Relaxed structures: In5NAs3Sb

In In5NAs3Sb, a fraction x of the As atoms was replaced by P. Every composition used one cell of 20 atoms with 6 of these sites, and the atoms and the lattice relaxed.

In5NAs3Sb (Cm), relaxed in PBEsol (VASP):
{"group": "Cm", "cell": {"a": 7.293, "b": 4.192, "c": 17.607, "beta": 97.99}, "sites": [["As", "2a", 0.1083, 0.5, 0.8243], ["As", "2a", 0.2953, 0.5, 0.3873], ["As", "2a", 0.3937, 0, 0.1825], ["In", "2a", 0.0423, 0, 0.1268], ["In", "2a", 0.1584, 0.5, 0.9773], ["In", "2a", 0.2578, 0, 0.7714], ["In", "2a", 0.346, 0.5, 0.5361], ["In", "2a", 0.4441, 0, 0.3319], ["N", "2a", 0.0014, 0, 0.003], ["Sb", "2a", 0.2028, 0, 0.6094]]}

In5NP3Sb (Cm), relaxed in PBEsol (VASP):
{"group": "Cm", "cell": {"a": 7.11, "b": 4.091, "c": 17.277, "beta": 97.92}, "sites": [["In", "2a", 0.0565, 0.5, 0.6691], ["In", "2a", 0.1567, 0, 0.4698], ["In", "2a", 0.2404, 0.5, 0.2244], ["In", "2a", 0.3412, 0, 0.0234], ["In", "2a", 0.4567, 0.5, 0.8698], ["N", "2a", 0.4985, 0.5, 0.9961], ["P", "2a", 0.1059, 0.5, 0.8163], ["P", "2a", 0.2059, 0, 0.616], ["P", "2a", 0.391, 0, 0.1748], ["Sb", "2a", 0.2972, 0.5, 0.3902]]}
